Crystal record: Li2Be2PAs (P4mm)

The starting structure is a calculated one from the Open Quantum Materials Database.

r2SCAN: meta-GGA DFT (VASP), gave the structure
HSE06: hybrid DFT (VASP), relaxed for itself

Computing times, on virtual CPUs of a shared Intel Xeon server
Method | k-points | One run
r2SCAN (VASP) | 8×8×5 | not given
SCAN (GPAW) | 8×8×5 | 75 s on 2 CPUs
HSE06 (VASP) | 4×4×3 | not given
HSEsol (VASP) | 4×4×3 | not given
One run is the wall time to compute the 6-atom cell from scratch, at fixed geometry with those k-points, plus any analysis of its bands, orbitals and charges, which differs between methods. Semilocal runs correct the energies, forces and stresses of HSE06 (VASP) and HSEsol (VASP) for a coarse k-mesh, and a single run's time leaves them out.

The formation energy's elemental references include orthorhombic P. For the thermal conductivity, force constants were fitted to randomly displaced supercells, with k-meshes of their own, for the phonons' Boltzmann equation with three-phonon, four-phonon and isotope scattering. The crystal is perfect, ordered and at its 0 K volume, and conduction and scattering by electrons are left out. With r2SCAN or PBEsol, half of about 90 measured crystals came within a fifth and nine in ten within a factor of 2, not counting the softest and most anharmonic, for which no value is given. Heat that tunnels between modes is added, by Wigner's formula. Where no program gave Born charges under r2SCAN, PBEsol's were used, which in eleven tests changed a value by up to 4%. A random alloy can conduct several times less than an ordered one, and tens of times less if its masses differ widely. A learned potential lacks long-range dipole forces, and is typically 10 to 25% from DFT. The HSE06 k-mesh is coarse, which can put its gap about 0.05 eV off.

data_Li2Be2PAs
_symmetry_space_group_name_H-M 'P4mm'
_symmetry_Int_Tables_number 99
_cell_length_a 3.673
_cell_length_b 3.673
_cell_length_c 6.095
_cell_angle_alpha 90
_cell_angle_beta 90
_cell_angle_gamma 90
loop_
_atom_site_label
_atom_site_fract_x
_atom_site_fract_y
_atom_site_fract_z
Li1 0 0 0.0042
Li2 0.5 0.5 0.2987
Be1 0 0.5 0.663
P1 0.5 0.5 0.8741
As1 0 0 0.434

Method | Band gap (eV) | Formation energy (eV/atom) | Volume per atom (Å³) | Mean lattice thermal conductivity at 300 K (W/(m K))
r2SCAN | 1.45 | −0.633 | 13.70 | 6.83
HSE06 | 1.68 | −0.619 | 13.54 | n/a

In r2SCAN the gap is indirect; the valence edge is mainly As p and P p. PBEsol in the program VASP disagrees on the band gap, giving 0.96 eV. All-electron PBEsol in the program FLEUR disagrees on the band gap, giving 0.97 eV.

At 0 K, PBEsol in the program VASP finds no imaginary vibration at the zone centre.